Magnetic moments of NaYMnO4 (Pbcm)

The starting structure is that of NaGdTiO4 (Pbcm), with Ti replaced by Mn, and Gd replaced by Y.

Method
VASP relaxed the atoms and the lattice in PBE+U, with PBE PAW potentials (O, Na_pv, Mn_pv, Y_sv), a 520 eV cutoff, Gaussian smearing of 0.05 eV, U = 3.9 eV on Mn d and 2×4×4 k-points along the computed cell's own vectors. r2SCAN was run once at that geometry, with no U, from the same starting spins. The spins are collinear and spin–orbit coupling is left out, so no moment has an orbital part. An atom's moment is the part within a sphere round it, so the atoms' moments needn't add up to the cell's. In a test, such moments on V to Ni lay typically 0.2 to 0.4 μB from measured ordered moments. In a test, a search of spin orders like the one below ended with antiparallel spins for three in four known antiferromagnets, and with parallel ones for seven in eight ferromagnets.

Computing times, on virtual CPUs of a shared server
Method | k-points | Work | Runs | Total CPU time
PBE+U (VASP) | 2×4×4 | 1 cell of 28 atoms, relaxed | 5 | 4.3 h
r2SCAN (VASP) | 2×4×4 | 1 cell of 28 atoms, fixed geometry | 1 | 87 min
A total includes any relaxation, mostly from another method's geometry, and further runs for band edges, spin states, other properties or references, whose cells and meshes can differ.

In a metal, r2SCAN tends to overstate moments. The PBE+U formation energy is against the pure elements, each relaxed by the same method but with no U on Mn. It includes the fitted corrections of Wang et al. (2021) that the Materials Project uses: −0.687 eV for each O and −1.668 eV for each Mn. In a test on known compounds, such values lay typically 0.05 eV per atom from measured enthalpies, and over 0.18 in one case of ten. It doesn't show whether the crystal is stable against other compounds.

Structure
The crystal is orthorhombic, Pbcm (No. 57), with a = 12.239 Å, b = 5.339 Å, c = 5.235 Å. These and the sites are of the conventional cell, and the computed one has 28 atoms.

Element | Site | Position | Spin moment in PBE+U (μB) | Spin moment in r2SCAN (μB)
O | 4c | 0.2155, 1/4, 0 | −0.05 | 0.00
O | 4c | 0.2395, 3/4, 0 | −0.03 | 0.02
O | 4d | 0.0686, 0.9468, 1/4 | −0.02 | −0.02
O | 4d | 0.3997, 0.0349, 1/4 | 0.04 | 0.15
Na | 4d | 0.5881, 0.0006, 1/4 | 0.00 | 0.00
Mn | 4d | 0.2572, 0.0057, 1/4 | 2.98 | 2.73
Y | 4d | 0.1090, 0.5232, 1/4 | 0.01 | 0.01

Results
Property | Method and value
Net spin moment of the 28-atom cell | PBE+U gives 12.00 μB, r2SCAN gives 12.00 μB
Formation energy | PBE+U gives −2.608 eV/atom
Volume | PBE+U gives 12.22 Å³ per atom

In PBE+U the state given has parallel spins, and no gap or one of under 0.1 eV. Its spins started with sizes of 5 μB on Mn. The crystal was first relaxed from a start with parallel spins, and two other patterns of signs were then tried at that geometry. The first state is the one given. The nearest other had antiparallel spins that cancel, and lay 2 meV per atom of Mn above it. So small a difference leaves the true order open. The relaxation kept the symmetry of the atoms and their starting spins. Any distortions of under 0.02 Å were then averaged out.